Relaxed structures: ScCuGe

In ScCuGe, one Ge atom in 9 (next to 3 Cu and 6 Sc) was replaced by Al, Si or Sn. All runs used one cell of 27 atoms, in which the atoms and the lattice relaxed.

ScCuGe (P31m), relaxed in r2SCAN:
{"group": "P31m", "cell": {"a": 6.5, "c": 3.96}, "sites": [["Cu", "3c", 0, 0.2428, 0.5003], ["Ge", "1a", 0, 0, 0.0005], ["Ge", "2b", "1/3", "2/3", 0.4997], ["Sc", "3c", 0, 0.5724, 0.9997]]}

ScCuGe (P31m), relaxed in PBEsol:
{"group": "P31m", "cell": {"a": 6.439, "c": 3.937}, "sites": [["Cu", "3c", 0, 0.2425, 0.4997], ["Ge", "1a", 0, 0, 0.9994], ["Ge", "2b", "1/3", "2/3", 0.5003], ["Sc", "3c", 0, 0.5712, 0.0003]]}

ScCuGe (P31m), relaxed in HSE06:
{"group": "P31m", "cell": {"a": 6.535, "c": 3.971}, "sites": [["Cu", "3c", 0, 0.2431, 0.4997], ["Ge", "1a", 0, 0, 0.9996], ["Ge", "2b", "1/3", "2/3", 0.5002], ["Sc", "3c", 0, 0.5714, 0.0003]]}

ScCuGe (P31m), relaxed in HSE12s:
{"group": "P31m", "cell": {"a": 6.55, "c": 3.978}, "sites": [["Cu", "3c", 0, 0.2425, 0.5002], ["Ge", "1a", 0, 0, 0.0003], ["Ge", "2b", "1/3", "2/3", 0.4998], ["Sc", "3c", 0, 0.571, 0.9998]]}

Al substituting for Ge (next to 3 Cu and 6 Sc) in ScCuGe (P31m), 1 in 9, relaxed in r2SCAN:
{"group": "R3", "cell": {"a": 11.272, "c": 11.925}, "sites": [["Al", "3a", 0, 0, 0.8338], ["Cu", "9b", 0.1607, 0.7464, 0.1657], ["Cu", "9b", 0.1611, 0.7476, 0.8339], ["Cu", "9b", 0.1623, 0.7457, 0.5006], ["Ge", "3a", 0, 0, 0.1669], ["Ge", "3a", 0, 0, 0.4992], ["Ge", "9b", 0.0016, 0.6673, 0.3334], ["Ge", "9b", 0.0018, 0.3344, 0.5], ["Sc", "9b", 0.0471, 0.1906, 0.6647], ["Sc", "9b", 0.0476, 0.1902, 0.3329], ["Sc", "9b", 0.0485, 0.1917, 0.0022]]}

Al substituting for Ge (next to 3 Cu and 6 Sc) in ScCuGe (P31m), 1 in 9, relaxed in PBEsol:
{"group": "R3", "cell": {"a": 11.157, "c": 11.878}, "sites": [["Al", "3a", 0, 0, 0.1671], ["Cu", "9b", 0.1605, 0.7464, 0.4991], ["Cu", "9b", 0.1607, 0.7474, 0.1672], ["Cu", "9b", 0.1612, 0.7461, 0.8339], ["Ge", "3a", 0, 0, 0.5], ["Ge", "3a", 0, 0, 0.8328], ["Ge", "9b", 0.0015, 0.6672, 0.6668], ["Ge", "9b", 0.0018, 0.3345, 0.8333], ["Sc", "9b", 0.0464, 0.1905, 0.9978], ["Sc", "9b", 0.0468, 0.1898, 0.6662], ["Sc", "9b", 0.0477, 0.1916, 0.3357]]}

Al substituting for Ge (next to 3 Cu and 6 Sc) in ScCuGe (P31m), 1 in 9, relaxed in HSE06:
{"group": "R3", "cell": {"a": 11.342, "c": 11.953}, "sites": [["Al", "3a", 0, 0, 0.1671], ["Cu", "9b", 0.161, 0.7465, 0.499], ["Cu", "9b", 0.1614, 0.7479, 0.1672], ["Cu", "9b", 0.1627, 0.7464, 0.834], ["Ge", "3a", 0, 0, 0.5005], ["Ge", "3a", 0, 0, 0.8322], ["Ge", "9b", 0.0017, 0.6672, 0.6668], ["Ge", "9b", 0.0017, 0.3343, 0.8333], ["Sc", "9b", 0.0463, 0.19, 0.998], ["Sc", "9b", 0.0471, 0.19, 0.6662], ["Sc", "9b", 0.0476, 0.1912, 0.3356]]}

Al substituting for Ge (next to 3 Cu and 6 Sc) in ScCuGe (P31m), 1 in 9, relaxed in HSE12s:
{"group": "R3", "cell": {"a": 11.367, "c": 11.979}, "sites": [["Al", "3a", 0, 0, 0.8338], ["Cu", "9b", 0.1606, 0.7463, 0.1655], ["Cu", "9b", 0.1609, 0.7477, 0.8339], ["Cu", "9b", 0.1624, 0.7462, 0.5007], ["Ge", "3a", 0, 0, 0.1674], ["Ge", "3a", 0, 0, 0.4987], ["Ge", "9b", 0.0017, 0.6673, 0.3334], ["Ge", "9b", 0.0018, 0.3344, 0.5], ["Sc", "9b", 0.0461, 0.1898, 0.6645], ["Sc", "9b", 0.0469, 0.19, 0.3329], ["Sc", "9b", 0.0473, 0.191, 0.0025]]}

Si substituting for Ge (next to 3 Cu and 6 Sc) in ScCuGe (P31m), 1 in 9, relaxed in r2SCAN:
{"group": "R3", "cell": {"a": 11.235, "c": 11.88}, "sites": [["Cu", "9b", 0.1612, 0.7471, 0.1662], ["Cu", "9b", 0.1618, 0.7477, 0.8334], ["Cu", "9b", 0.1652, 0.7444, 0.5], ["Ge", "3a", 0, 0, 0.167], ["Ge", "3a", 0, 0, 0.4997], ["Ge", "9b", 0.0002, 0.6662, 0.3332], ["Ge", "9b", 0.0004, 0.3335, 0.5001], ["Sc", "9b", 0.0476, 0.1898, 0.6671], ["Sc", "9b", 0.0477, 0.19, 0.9998], ["Sc", "9b", 0.0483, 0.191, 0.3334], ["Si", "3a", 0, 0, 0.8335]]}

Si substituting for Ge (next to 3 Cu and 6 Sc) in ScCuGe (P31m), 1 in 9, relaxed in PBEsol:
{"group": "R3", "cell": {"a": 11.132, "c": 11.81}, "sites": [["Cu", "9b", 0.161, 0.7469, 0.1663], ["Cu", "9b", 0.1616, 0.7476, 0.8334], ["Cu", "9b", 0.1645, 0.7446, 0.5], ["Ge", "3a", 0, 0, 0.1669], ["Ge", "3a", 0, 0, 0.4998], ["Ge", "9b", 0.0001, 0.6662, 0.3331], ["Ge", "9b", 0.0004, 0.3334, 0.5001], ["Sc", "9b", 0.0469, 0.1895, 0.6672], ["Sc", "9b", 0.047, 0.1897, 0.9998], ["Sc", "9b", 0.0476, 0.1907, 0.3334], ["Si", "3a", 0, 0, 0.8335]]}

Si substituting for Ge (next to 3 Cu and 6 Sc) in ScCuGe (P31m), 1 in 9, relaxed in HSE06:
{"group": "R3", "cell": {"a": 11.295, "c": 11.914}, "sites": [["Cu", "9b", 0.1614, 0.7471, 0.1663], ["Cu", "9b", 0.1619, 0.7477, 0.8335], ["Cu", "9b", 0.1647, 0.7449, 0.5], ["Ge", "3a", 0, 0, 0.1669], ["Ge", "3a", 0, 0, 0.4998], ["Ge", "9b", 0.0001, 0.6661, 0.3332], ["Ge", "9b", 0.0004, 0.3334, 0.5001], ["Sc", "9b", 0.0469, 0.1895, 0.6672], ["Sc", "9b", 0.0469, 0.1896, 0.9997], ["Sc", "9b", 0.0476, 0.1907, 0.3334], ["Si", "3a", 0, 0, 0.8335]]}

Si substituting for Ge (next to 3 Cu and 6 Sc) in ScCuGe (P31m), 1 in 9, relaxed in HSE12s:
{"group": "R3", "cell": {"a": 11.32, "c": 11.934}, "sites": [["Cu", "9b", 0.161, 0.7469, 0.1663], ["Cu", "9b", 0.1616, 0.7475, 0.8335], ["Cu", "9b", 0.1642, 0.7448, 0.5], ["Ge", "3a", 0, 0, 0.1669], ["Ge", "3a", 0, 0, 0.4998], ["Ge", "9b", 0.0001, 0.6661, 0.3332], ["Ge", "9b", 0.0003, 0.3334, 0.5001], ["Sc", "9b", 0.0466, 0.1893, 0.6672], ["Sc", "9b", 0.0466, 0.1894, 0.9997], ["Sc", "9b", 0.0473, 0.1905, 0.3334], ["Si", "3a", 0, 0, 0.8335]]}

Sn substituting for Ge (next to 3 Cu and 6 Sc) in ScCuGe (P31m), 1 in 9, relaxed in r2SCAN:
{"group": "R3", "cell": {"a": 11.329, "c": 11.978}, "sites": [["Cu", "9b", 0.1569, 0.7518, 0.8329], ["Cu", "9b", 0.1612, 0.7468, 0.1666], ["Cu", "9b", 0.1627, 0.7485, 0.4999], ["Ge", "3a", 0, 0, 0.5011], ["Ge", "3a", 0, 0, 0.8326], ["Ge", "9b", 0.0006, 0.6683, 0.6664], ["Ge", "9b", 0.0009, 0.332, 0.1668], ["Sc", "9b", 0.0476, 0.1902, 0.6668], ["Sc", "9b", 0.0502, 0.1949, 0.9947], ["Sc", "9b", 0.0506, 0.1948, 0.339], ["Sn", "3a", 0, 0, 0.1668]]}

Sn substituting for Ge (next to 3 Cu and 6 Sc) in ScCuGe (P31m), 1 in 9, relaxed in PBEsol:
{"group": "R3", "cell": {"a": 11.221, "c": 11.907}, "sites": [["Cu", "9b", 0.1566, 0.7517, 0.4997], ["Cu", "9b", 0.1609, 0.7466, 0.8332], ["Cu", "9b", 0.1627, 0.7486, 0.1666], ["Ge", "3a", 0, 0, 0.1677], ["Ge", "3a", 0, 0, 0.4994], ["Ge", "9b", 0.0006, 0.6683, 0.3331], ["Ge", "9b", 0.001, 0.332, 0.8335], ["Sc", "9b", 0.0467, 0.1899, 0.3334], ["Sc", "9b", 0.0492, 0.1945, 0.6616], ["Sc", "9b", 0.0497, 0.1944, 0.0055], ["Sn", "3a", 0, 0, 0.8334]]}

Sn substituting for Ge (next to 3 Cu and 6 Sc) in ScCuGe (P31m), 1 in 9, relaxed in HSE06:
{"group": "R3", "cell": {"a": 11.386, "c": 12.016}, "sites": [["Cu", "9b", 0.1574, 0.7516, 0.833], ["Cu", "9b", 0.1613, 0.7471, 0.1666], ["Cu", "9b", 0.1628, 0.7485, 0.4999], ["Ge", "3a", 0, 0, 0.501], ["Ge", "3a", 0, 0, 0.8326], ["Ge", "9b", 0.0006, 0.6683, 0.6665], ["Ge", "9b", 0.0008, 0.3322, 0.1668], ["Sc", "9b", 0.0469, 0.1898, 0.6667], ["Sc", "9b", 0.0493, 0.1943, 0.995], ["Sc", "9b", 0.0498, 0.1944, 0.3388], ["Sn", "3a", 0, 0, 0.1668]]}

Sn substituting for Ge (next to 3 Cu and 6 Sc) in ScCuGe (P31m), 1 in 9, relaxed in HSE12s:
{"group": "R3", "cell": {"a": 11.411, "c": 12.04}, "sites": [["Cu", "9b", 0.1572, 0.7513, 0.4997], ["Cu", "9b", 0.1609, 0.747, 0.8333], ["Cu", "9b", 0.1623, 0.7483, 0.1666], ["Ge", "3a", 0, 0, 0.1677], ["Ge", "3a", 0, 0, 0.4992], ["Ge", "9b", 0.0006, 0.6683, 0.3331], ["Ge", "9b", 0.0008, 0.3321, 0.8334], ["Sc", "9b", 0.0466, 0.1896, "1/3"], ["Sc", "9b", 0.049, 0.1942, 0.6615], ["Sc", "9b", 0.0495, 0.1942, 0.0055], ["Sn", "3a", 0, 0, 0.8334]]}
